Zr4Ni4LiAg (P4/m)

This crystal was built from Zr2Ni2Ag (P4/mbm) by replacing 50% of the Ag by Li in an ordered pattern.

The geometry is from r2SCAN (VASP, 520 eV cutoff) under symmetry constraints. Single-point runs followed with the hybrid HSE06 (VASP). Values from PBEsol (VASP) and the machine-learned potential SevenNet-l3i5 follow a separate relaxation.

Computing times, on virtual CPUs of a shared Intel Xeon server
Method | k-points | One run
r2SCAN (VASP) | 4×4×9 | not given
r2SCAN (GPAW) | 4×4×9 | 2.5 min on 8 CPUs
PBEsol (VASP) | 4×4×9 | not given
r2SCAN+rVV10 (VASP) | 4×4×9 | not given
HSE06 (VASP) | 4×4×10 | not given
HSE03 (VASP) | 4×4×10 | not given
SevenNet-l3i5 | n/a | under 1 s on 1 CPU
PBEsol+DMFT (w2dynamics) | 12×6×6 | not given
One run is the wall time to compute the 10-atom cell from scratch, at fixed geometry with those k-points, plus any analysis of its bands, orbitals and charges, which differs between methods. HSE06 (VASP) takes its exact exchange from every second k-point along each axis. HSE03 (VASP) takes its exact exchange from every second k-point along each axis. DMFT's k-points and times are for primitive cells, which can have fewer atoms, and one run covers its bands and all the iterations of its loop.

The properties listed below are for a state with no moment on Ni. HSE06 tends to make a metal's bands too wide and its moments too large, so a GGA is often nearer to measurement. The density of states is a broadened average over interpolated bands, and can be 20% or more from the value at the Fermi level itself. The k-mesh alone can make changes of about 3% in the density of states, so its trend here is hardly resolved.

The crystal is tetragonal (P4/m). Its primitive cell in POSCAR format:
Zr4Ni4LiAg
1.0
7.1934 0 0
0 7.1934 0
0 0 3.2028
Ni Zr Li Ag
4 4 1 1
Direct
0.3674 0.8777 0.5
0.6326 0.1223 0.5
0.1223 0.3674 0.5
0.8777 0.6326 0.5
0.1745 0.6594 0
0.8255 0.3406 0
0.3406 0.1745 0
0.6594 0.8255 0
0 0 0.5
0.5 0.5 0.5

Formation energy (eV/atom): r2SCAN gives −0.322, PBEsol gives −0.337, SevenNet-l3i5 gives −0.363
Volume per atom (Å³): r2SCAN gives 16.57, PBEsol gives 16.19, SevenNet-l3i5 gives 16.65
Bulk modulus (GPa): SevenNet-l3i5 gives 122
Density of states within 0.4 eV of E_F (states/eV per atom): r2SCAN gives 0.69, HSE06 gives 0.49, PBEsol gives 0.75

It has no band gap in r2SCAN, and the states at the Fermi level are mainly Zr d and Ni d. It has none in HSE06 or HSE03 either. Dynamical mean-field theory (PBEsol+DMFT in w2dynamics; U = 8.5 eV and J = 0.93 eV on Ni d) describes the paramagnet at 600 K. Such results depend on U and J. The paramagnet is a Fermi liquid. It has a mass enhancement of 1.1 and no large unscreened d moment.

At 0 K, SevenNet-l3i5 finds a vibration that is very soft or unstable. Its r2SCAN energy of mixing from Zr2Ni2Ag and Zr2Ni2Li in the P4/mbm structure is −5 meV/atom.